Relaxed structures: CrCl3

In a sheet of CrCl3, every Cr atom was replaced by Ti, V or Fe. Each began in the structure of CrCl3, and the atoms and the in-plane lattice relaxed within its symmetry.

A sheet of VCl3, held on the lattice of CrCl3, spin-polarized, relaxed in PBE (VASP):
8
Lattice="-6.0506 0 0 3.0253 -5.2399 0 0 0 15.659" pbc="T T F"
Cl -1.943 -3.365 6.463
Cl 1.082 -1.875 6.463
Cl -2.165 0 6.463
V 0 -3.493 7.829
V -3.025 -1.747 7.829
Cl 1.943 -3.365 9.196
Cl -1.082 -1.875 9.196
Cl -3.886 0 9.196
